Relaxed structures: CaLaGaSi

One point defect at a time was put into CaLaGaSi: Ca vacancy; Si interstitial; He interstitial. The perfect cell has 28 atoms. Its lattice was held, and the atoms relaxed.

A neutral Ca vacancy in CaLaGaSi (Amm2), 28-atom cell, relaxed in r2SCAN:
27
Lattice="4.0938 -6.8353 -5.5761 4.0938 -6.8353 5.5761 -4.0938 -9.1137 0" pbc="T T T"
La 1.976 -18.143 -3.155
La 2.118 -4.642 -3.155
La 2.006 -13.728 -3.129
La 2.088 -9.056 -3.129
Si 0.012 -11.402 -2.357
Si 4.081 -11.383 -2.357
Si 4.076 -15.939 -2.308
Si 0.018 -6.845 -2.308
Si 4.094 -6.835 -2.11
Ga -2.037 -11.441 -0.816
Ga 2.047 -11.392 -0.826
Ga 6.131 -11.343 -0.816
Ga 2.079 -15.943 -0.669
Ga 2.015 -6.842 -0.669
Ca 4.094 -18.199 -0.019
Ca 4.086 -13.664 -0.02
Ca 0.002 -13.632 0.014
Ca 4.092 -9.152 0.014
Ca 0.008 -9.12 -0.02
Ca -0.001 -4.585 -0.019
La 2.047 -11.392 2.44
La 1.989 -15.948 2.574
La 2.105 -6.837 2.574
Si -0.021 -13.572 3.241
Si 4.115 -9.212 3.241
Ga 2.028 -13.655 4.786
Ga 2.066 -9.13 4.786

A neutral Ca vacancy in CaLaGaSi (Amm2), 28-atom cell, relaxed in PBEsol:
27
Lattice="4.0481 -6.6962 -5.5456 4.0481 -6.6962 5.5456 -4.0481 -8.9282 0" pbc="T T T"
La 1.957 -17.779 -3.143
La 1.98 -13.444 -3.118
La 2.068 -8.877 -3.118
La 2.091 -4.541 -3.143
Si 4.036 -15.611 -2.297
Si 0.009 -11.157 -2.339
Si 4.039 -11.163 -2.339
Si 0.012 -6.71 -2.297
Si 4.048 -6.696 -2.13
Ga -2.032 -11.194 -0.801
Ga 2.024 -11.16 -0.806
Ga 6.08 -11.127 -0.801
Ga 2.051 -15.619 -0.672
Ga 1.997 -6.702 -0.672
Ca 4.056 -17.825 -0.001
Ca -0.001 -13.355 0.032
Ca 4.042 -13.385 0
Ca 4.049 -8.965 0.032
Ca 0.006 -8.936 0
Ca -0.008 -4.496 -0.001
La 2.024 -11.16 2.415
La 1.973 -15.621 2.524
La 2.076 -6.7 2.524
Si -0.02 -13.296 3.213
Si 4.068 -9.024 3.213
Ga 1.989 -13.394 4.769
Ga 2.059 -8.926 4.769

A neutral Si interstitial in CaLaGaSi (Amm2), 28-atom cell, relaxed in r2SCAN:
29
Lattice="4.0938 -6.8353 -5.5761 4.0938 -6.8353 5.5761 -4.0938 -9.1137 0" pbc="T T T"
Ca 4.067 -6.878 -5.558
La 2.056 -18.348 -3.119
La 2.038 -13.669 -3.063
La 2.016 -9.025 -2.998
La 2.047 -4.557 -3.01
Si 0.064 -15.94 -2.301
Si 4.094 -15.949 -2.333
Si 0.071 -11.401 -2.275
Si -0.071 -6.826 -2.275
Si 4.033 -11.356 -2.219
Ga 2.136 -16.026 -0.776
Ga 6.052 -15.872 -0.776
Ga -2.059 -11.449 -0.754
Ga 2.059 -6.778 -0.754
Ga 6.141 -11.392 -0.713
Ga 2.082 -11.297 -0.681
Ga -2.082 -6.93 -0.681
Ca 4.046 -18.254 -0.003
Ca 4.141 -13.644 -0.003
Ca 4.121 -9.071 0.019
Ca 0.585 -13.698 0.098
Ca 0 -9.114 0.054
Ca -0.585 -4.529 0.098
Si 2.047 -4.557 0.318
La 2.055 -11.394 2.514
La 2.038 -6.715 2.457
La 2.078 -16.037 2.578
Si 4.03 -9.123 3.275
Si 0.061 -13.706 3.357

A neutral Si interstitial in CaLaGaSi (Amm2), 28-atom cell, relaxed in PBEsol:
29
Lattice="4.0481 -6.6962 -5.5456 4.0481 -6.6962 5.5456 -4.0481 -8.9282 0" pbc="T T T"
Ca 4.021 -6.733 -5.506
La 2.034 -17.945 -3.106
La 2.019 -13.393 -3.066
La 1.993 -8.838 -3.003
La 2.024 -4.464 -3.004
Si 0.059 -15.605 -2.275
Si 4.048 -15.624 -2.33
Si 0.069 -11.179 -2.251
Si 3.996 -11.125 -2.256
Si -0.069 -6.677 -2.251
Ga 2.121 -15.711 -0.756
Ga 5.976 -15.538 -0.756
Ga -2.034 -11.199 -0.734
Ga 6.072 -11.16 -0.728
Ga 2.077 -11.061 -0.687
Ga -2.077 -6.795 -0.687
Ga 2.034 -6.657 -0.734
Ca 4.009 -17.893 0.026
Ca 4.087 -13.356 0.026
Ca 4.075 -8.892 0.04
Ca 0.576 -13.416 0.083
Ca 0 -8.928 0.06
Ca -0.576 -4.44 0.083
Si 2.024 -4.464 0.371
La 2.014 -6.607 2.44
La 2.055 -15.715 2.543
La 2.029 -11.16 2.48
Si 0.052 -13.428 3.29
Si 3.989 -8.948 3.271

A neutral He interstitial in CaLaGaSi (Amm2), 28-atom cell, relaxed in r2SCAN:
29
Lattice="4.0938 -6.8353 -5.5761 4.0938 -6.8353 5.5761 -4.0938 -9.1137 0" pbc="T T T"
La 2.05 -18.201 -3.06
La 2.059 -13.667 -3.095
La 2.052 -9.12 -3.093
La 2.047 -4.557 -3.099
Si 0.007 -15.946 -2.31
Si 4.094 -15.949 -2.293
Si 0.004 -11.39 -2.313
Si 4.058 -11.391 -2.263
Si -0.004 -6.837 -2.313
Ga 6.141 -15.954 -0.753
Ga 2.046 -15.943 -0.753
Ga -2.046 -11.387 -0.788
Ga 6.141 -11.392 -0.763
Ga 2.046 -6.84 -0.788
Ga 2.031 -11.393 -0.744
Ga -2.031 -6.834 -0.744
Ca 4.1 -18.224 -0.002
Ca 0.019 -13.67 -0.047
Ca 4.088 -13.674 -0.002
Ca -4.085 -9.122 -0.009
Ca 0 -9.114 -0.02
Ca 4.085 -9.105 -0.009
Ca -0.019 -4.557 -0.047
He 2.047 -4.557 1.302
La 2.041 -15.943 2.483
La 2.035 -11.396 2.481
La 2.044 -6.862 2.516
Si 0.036 -13.672 3.313
Si 4.087 -9.116 3.266

A neutral He interstitial in CaLaGaSi (Amm2), 28-atom cell, relaxed in PBEsol:
29
Lattice="4.0481 -6.6962 -5.5456 4.0481 -6.6962 5.5456 -4.0481 -8.9282 0" pbc="T T T"
Ca 0.009 -15.632 -5.533
La 2.027 -17.834 -3.057
La 2.037 -13.39 -3.096
La 2.029 -8.932 -3.094
La 2.024 -4.464 -3.1
Si 0.007 -15.62 -2.3
Si 4.048 -15.624 -2.288
Si 0.004 -11.158 -2.305
Si 4.015 -11.159 -2.259
Si -0.004 -6.698 -2.305
Ga -2.022 -11.155 -0.778
Ga 6.072 -11.16 -0.755
Ga 2.022 -6.702 -0.778
Ga 2.025 -15.618 -0.745
Ga 6.071 -15.631 -0.745
Ga 2.01 -11.161 -0.739
Ga -2.01 -6.696 -0.739
Ca 4.054 -17.854 0.02
Ca 0.024 -13.392 -0.031
Ca 4.042 -13.395 0.02
Ca 0 -8.928 0.002
Ca 4.04 -8.92 0.012
Ca -0.024 -4.464 -0.031
He 2.024 -4.464 1.289
La 2.012 -11.163 2.45
La 2.019 -15.62 2.452
La 2.021 -6.719 2.488
Si 4.042 -8.933 3.245
Si 0.033 -13.394 3.286
